Relaxed structures: TlCrF6

Biaxial strain was applied to TlCrF6 in the (0001) plane. Positive strain is tensile. The atoms and the rest of the lattice relaxed, so that the only stress is the imposed one.

TlCrF6 (R-3), spin-polarized, relaxed in PBEsol (VASP):
{"group": "R-3", "cell": {"a": 5.115, "c": 14.222}, "sites": [["Cr", "3b", 0, 0, 0.5], ["F", "18f", 0.0003, 0.6985, 0.4227], ["Tl", "3a", 0, 0, 0]]}

TlCrF6 (R-3), spin-polarized, relaxed in LDA (our DFT code):
{"group": "R-3", "cell": {"a": 4.937, "c": 14.127}, "sites": [["Cr", "3b", 0, 0, 0.5], ["F", "18f", 0.0167, 0.3149, 0.4231], ["Tl", "3a", 0, 0, 0]]}

TlCrF6 (R-3), spin-polarized, relaxed in r2SCAN+rVV10 (our DFT code):
{"group": "R-3", "cell": {"a": 5.004, "c": 14.24}, "sites": [["Cr", "3b", 0, 0, 0.5], ["F", "18f", 0.0096, 0.3135, 0.4221], ["Tl", "3a", 0, 0, 0]]}

TlCrF6 (R-3), -0.75% biaxial strain in the (0001) plane, spin-polarized, relaxed in PBEsol (VASP):
{"group": "R-3", "cell": {"a": 5.076, "c": 14.306}, "sites": [["Cr", "3b", 0, 0, 0.5], ["F", "18f", 0.0032, 0.3048, 0.4228], ["Tl", "3a", 0, 0, 0]]}

TlCrF6 (R-3), -0.75% biaxial strain in the (0001) plane, spin-polarized, relaxed in LDA (our DFT code):
{"group": "R-3", "cell": {"a": 4.901, "c": 14.222}, "sites": [["Cr", "3b", 0, 0, 0.5], ["F", "18f", 0.016, 0.6478, 0.0899], ["Tl", "3a", 0, 0, 0]]}

TlCrF6 (R-3), -0.75% biaxial strain in the (0001) plane, spin-polarized, relaxed in r2SCAN+rVV10 (our DFT code):
{"group": "R-3", "cell": {"a": 4.966, "c": 14.336}, "sites": [["Cr", "3b", 0, 0, 0.5], ["F", "18f", 0.0119, 0.6959, 0.4222], ["Tl", "3a", 0, 0, 0]]}

TlCrF6 (R-3), +0.75% biaxial strain in the (0001) plane, spin-polarized, relaxed in PBEsol (VASP):
{"group": "R-3", "cell": {"a": 5.153, "c": 14.136}, "sites": [["Cr", "3b", 0, 0, 0.5], ["F", "18f", 0.0027, 0.3015, 0.5775], ["Tl", "3a", 0, 0, 0]]}

TlCrF6 (R-3), +0.75% biaxial strain in the (0001) plane, spin-polarized, relaxed in LDA (our DFT code):
{"group": "R-3", "cell": {"a": 4.975, "c": 14.028}, "sites": [["Cr", "3b", 0, 0, 0.5], ["F", "18f", 0.0142, 0.702, 0.4229], ["Tl", "3a", 0, 0, 0]]}

TlCrF6 (R-3), +0.75% biaxial strain in the (0001) plane, spin-polarized, relaxed in r2SCAN+rVV10 (our DFT code):
{"group": "R-3", "cell": {"a": 5.041, "c": 14.147}, "sites": [["Cr", "3b", 0, 0, 0.5], ["F", "18f", 0.0072, 0.3109, 0.4219], ["Tl", "3a", 0, 0, 0]]}

TlCrF6 (R-3), +1.5% biaxial strain in the (0001) plane, spin-polarized, relaxed in PBEsol (VASP):
{"group": "R-3", "cell": {"a": 5.191, "c": 14.053}, "sites": [["Cr", "3b", 0, 0, 0.5], ["F", "18f", 0.0058, 0.3014, 0.5777], ["Tl", "3a", 0, 0, 0]]}

TlCrF6 (R-3), +1.5% biaxial strain in the (0001) plane, spin-polarized, relaxed in LDA (our DFT code):
{"group": "R-3", "cell": {"a": 5.012, "c": 13.936}, "sites": [["Cr", "3b", 0, 0, 0.5], ["F", "18f", 0.0116, 0.7022, 0.4227], ["Tl", "3a", 0, 0, 0]]}

TlCrF6 (R-3), +1.5% biaxial strain in the (0001) plane, spin-polarized, relaxed in r2SCAN+rVV10 (our DFT code):
{"group": "R-3", "cell": {"a": 5.079, "c": 14.057}, "sites": [["Cr", "3b", 0, 0, 0.5], ["F", "18f", 0.0046, 0.3082, 0.4218], ["Tl", "3a", 0, 0, 0]]}

TlCrF6 (R-3), +1.5% biaxial strain in the (0001) plane, other dimensions held, spin-polarized, relaxed in PBEsol (VASP):
{"group": "R-3", "cell": {"a": 5.191, "c": 14.221}, "sites": [["Cr", "3b", 0, 0, 0.5], ["F", "18f", 0.0094, 0.3025, 0.5773], ["Tl", "3a", 0, 0, 0]]}

TlCrF6 (R-3), +1.5% biaxial strain in the (0001) plane, other dimensions held, spin-polarized, relaxed in LDA (our DFT code):
{"group": "R-3", "cell": {"a": 5.012, "c": 14.123}, "sites": [["Cr", "3b", 0, 0, 0.5], ["F", "18f", 0.0078, 0.7009, 0.4231], ["Tl", "3a", 0, 0, 0]]}

TlCrF6 (R-3), +1.5% biaxial strain in the (0001) plane, other dimensions held, spin-polarized, relaxed in r2SCAN+rVV10 (our DFT code):
{"group": "R-3", "cell": {"a": 5.079, "c": 14.24}, "sites": [["Cr", "3b", 0, 0, 0.5], ["F", "18f", 0.0008, 0.3055, 0.4221], ["Tl", "3a", 0, 0, 0]]}
